Crystal record: TiPd5Si4 (P4/mmm)

TiPd5Si4 was modelled from TiRu5Si4 (P4/mmm) by replacing Ru by Pd.

How was it computed?
r2SCAN: meta-GGA DFT (our DFT code), gave the structure
HSE06: hybrid DFT (our DFT code), relaxed for itself
PBEsol: plane-wave DFT (our DFT code), relaxed for itself

Computing times, on virtual CPUs of a shared AMD EPYC server
Method | k-points | One run
r2SCAN (our DFT code) | 11×11×2 | 78 s on 1 CPU
r2SCAN (VASP) | 11×11×2 | not given
PBEsol (our DFT code) | 11×11×2 | 60 s on 1 CPU
r2SCAN+D3(BJ)-ATM (our DFT code) | 11×11×2 | 68 s on 1 CPU
HSE06 (our DFT code) | 10×10×2 | 49 s on 8 CPUs
HSEsol (our DFT code) | 10×10×2 | 40 s on 8 CPUs
One run is the wall time to compute the 10-atom cell from scratch, at fixed geometry with those k-points, plus any analysis of its bands, orbitals and charges, which differs between methods.

r2SCAN tends to overstate a metal's moments. HSE06 tends to make a metal's bands too wide and its moments too large, so a GGA is often nearer to measurement. The density of states is a broadened average over interpolated bands, and can be 20% or more from the value at the Fermi level itself. Bulk TiPd5Si4 was computed with parallel spins. At its relaxed geometry under PBEsol, one antiparallel start ends within 15 meV per magnetic atom, so the true order is left open. That test may not hold for r2SCAN, which finds much larger moments.

What does the calculation predict?
Formation energy (eV/atom): r2SCAN gives −0.304, HSE06 gives −0.451, PBEsol gives −0.430
Spin moment per atom (μB): r2SCAN gives 0.12, HSE06 gives 0.13, PBEsol gives 0.07
Volume per atom (Å³): r2SCAN gives 14.32, HSE06 gives 14.28, PBEsol gives 14.09
Bulk modulus (GPa): PBEsol gives 172
Density of states at E_F (states/eV per atom): r2SCAN gives 0.47, HSE06 gives 0.36, PBEsol gives 0.56
Highest phonon at Γ (cm⁻¹): PBEsol gives 305

It has no band gap in r2SCAN. It has none in HSE06 or HSEsol either.

What is known of its stability?
At 0 K, PBEsol finds no imaginary vibration at the zone centre, though the machine-learned potential MACE-MPA-0 finds it unstable against strain.

Where are the atoms?
The crystal is tetragonal (P4/mmm). Its primitive cell in extended XYZ format, in Å:
10
Lattice="3.0191 0 0 0 3.0191 0 0 0 15.7115" pbc="T T T"
Si 0 0 3.198
Si 0 0 12.514
Si 0 0 6.319
Si 0 0 9.392
Ti 0 0 0
Pd 1.51 1.51 7.856
Pd 1.51 1.51 1.917
Pd 1.51 1.51 13.794
Pd 1.51 1.51 4.84
Pd 1.51 1.51 10.872